Monoclinic AgCo2Cu from first principles

AgCo2Cu was modelled from RuCo2Cu (C2/m; itself made from Co by substitution) by replacing Ru by Ag.

Method
VASP relaxed the cell in PBEsol, with PBE PAW potentials (Co, Cu, Ag), a 500 eV cutoff, Gaussian smearing of 0.1 eV. That geometry also served for all-electron LDA (FLEUR). A copy was also relaxed with the machine-learned potential PET-OMat-S.

Computing times, on virtual CPUs of a shared Intel Xeon server
Method | k-points | One run
PBEsol (VASP) | 16×16×9 | not given
LDA (FLEUR) | 16×16×9 | 11 min on 6 CPUs
PET-OMat-S | n/a | under 1 s on 1 CPU
One run is the wall time to compute the 4-atom cell from scratch, at fixed geometry with those k-points, plus any analysis of its bands, orbitals and charges, which differs between methods.

The Fermi velocity is from interpolated bands, which at times puts it 10 to 20% too low. The density of states is a broadened average over interpolated bands, and can be 20% or more from the value at the Fermi level itself. Bulk AgCo2Cu was computed with parallel spins. At its relaxed geometry under PBEsol, the lower of two antiparallel starts ends about 35 meV per magnetic atom higher, and no other order was tried.

Structure
The crystal is monoclinic (C2/m). Its primitive cell in extended XYZ format, in Å:
4
Lattice="-1.2968 -0.7614 4.3113 1.2968 -0.7614 4.3113 0 4.4056 -0.0567" pbc="T T T"
Co 0 0.79 2.186
Co 0 2.092 6.38
Cu 0 2.203 -0.028
Ag 0 -0.761 4.311

Properties
Formation energy (eV/atom): PBEsol gives 0.323, PET-OMat-S gives 0.313
Spin moment per atom (μB): PBEsol gives 0.81, LDA gives 0.77
Volume per atom (Å³): PBEsol gives 12.29, PET-OMat-S gives 12.90
Bulk modulus (GPa): PET-OMat-S gives 143
Density of states at E_F (states/eV per atom): PBEsol gives 1.07, LDA gives 1.17
Mean Fermi velocity (10⁵ m/s): PBEsol gives 2.9, LDA gives 2.7

It has no band gap in PBEsol, and the states at the Fermi level are mainly Co d.

Stability
At 0 K, PET-OMat-S finds no imaginary vibration in a supercell of 64 atoms. In PBEsol it is unstable against its elements.